Computed properties of Ga3Te2S (C2/m)

Ga3Te2S was modelled from Ga3Te2Se (C2/m; itself made from GaTe by substitution) by replacing Se by S.

How was it computed?
We optimised the atoms and lattice with plane-wave r2SCAN+D3(BJ) in VASP, keeping the symmetry. We then ran the hybrid HSE06@PBE (GPAW) on the result. For comparison we relaxed it with PBE+D3(BJ) (GPAW).

Computing times, on virtual CPUs of a shared server
Method | k-points | One run
r2SCAN+D3(BJ) (VASP) | 6×6×3 | not given
r2SCAN+D3(BJ) (GPAW) | 6×6×3 | 12 min on 8 CPUs
PBE+D3(BJ) (GPAW) | 6×6×3 | 4 min on 4 CPUs
HSE06@PBE (GPAW) | 3×3×2 | 3 min on 2 CPUs
One run is the wall time to compute the 12-atom cell from scratch, at fixed geometry with those k-points, plus any analysis of its bands, orbitals and charges, which differs between methods.

The HSE06@PBE k-mesh misses a band edge, which was reached by a step of 0.31 eV along the r2SCAN+D3(BJ) bands. Spin-orbit coupling is left out of the properties listed below, though the crystal holds Te. The formation energy's elemental references include the S8 molecule.

Where are the atoms?
The crystal is monoclinic (C2/m). Its primitive cell in extended XYZ format, in Å:
12
Lattice="0 -3.9271 0 -8.8337 1.9636 -0.059 2.936 0 -9.7281" pbc="T T T"
Ga -4.73 -1.964 -5.522
Ga -1.167 0 -4.265
Ga -2.753 -1.964 -6.912
Ga -3.145 0 -2.875
Ga -5.082 0 -8.891
Ga -0.816 -1.964 -0.896
S -3.693 -1.964 -9.049
S -2.204 0 -0.738
Te -4.907 -1.964 -2.891
Te -0.99 0 -6.896
Te -6.235 0 -6.474
Te 0.337 -1.964 -3.313

What is known of its stability?
At 0 K, the machine-learned potential PET-MAD-S 1.6+D3(BJ) finds no imaginary vibration in a supercell of 48 atoms.

What does the calculation predict?
Method | Band gap (eV) | Formation energy (eV/atom) | Volume per atom (Å³) | Harmonic-mean electron mass (m_e)
r2SCAN+D3(BJ) | 1.27 | −0.508 | 28.18 | 0.356
HSE06@PBE | 1.56 | n/a | n/a | n/a
PBE+D3(BJ) | 0.84 | −0.422 | 27.53 | 0.263

In r2SCAN+D3(BJ) the gap is direct; the valence edge is mainly Te p and Ga p.